Crystal record: Y4Pd4InBi (P4/m)

This crystal was built from Y4Pd4AlBi (P4/m; itself made from Lu2Pd2Pb by substitution) by replacing Al by In.

PBE: plane-wave DFT (VASP), gave the structure
PET-OMAD-S: machine-learned potential, relaxed for itself
LAK: meta-GGA DFT (VASP), at the PBE geometry

Computing times, on virtual CPUs of a shared server
Method | k-points | One run
PBE (VASP) | 4×4×8 | 5.5 min on 1 CPU
LAK (VASP) | 4×4×8 | 3.7 min on 8 CPUs
PET-OMAD-S | n/a | under 1 s on 1 CPU
One run is the wall time to compute the 10-atom cell from scratch, at fixed geometry with those k-points, plus any analysis of its bands, orbitals and charges, which differs between methods.

The density of states is a broadened average over interpolated bands, and can be 20% or more from the value at the Fermi level itself.

The crystal is tetragonal (P4/m). Its primitive cell in POSCAR format:
Y4Pd4InBi
1.0
7.7514 0 0
0 0 -7.7514
0 3.7896 0
In Y Pd Bi
1 4 4 1
Direct
0.5 0.5 0
0.1753 0.6724 0.5
0.3276 0.1753 0.5
0.6724 0.8247 0.5
0.8247 0.3276 0.5
0.3815 0.8661 0
0.1339 0.3815 0
0.8661 0.6185 0
0.6185 0.1339 0
0 0 0

Formation energy (eV/atom): PBE gives −0.877, PET-OMAD-S gives −0.908
Volume per atom (Å³): PBE gives 22.77, PET-OMAD-S gives 21.66
Bulk modulus (GPa): PET-OMAD-S gives 86
Density of states at E_F (states/eV per atom): PBE gives 0.64, LAK gives 0.58

It has no band gap in PBE.

At 0 K, PET-OMAD-S finds no imaginary vibration in a supercell of 20 atoms.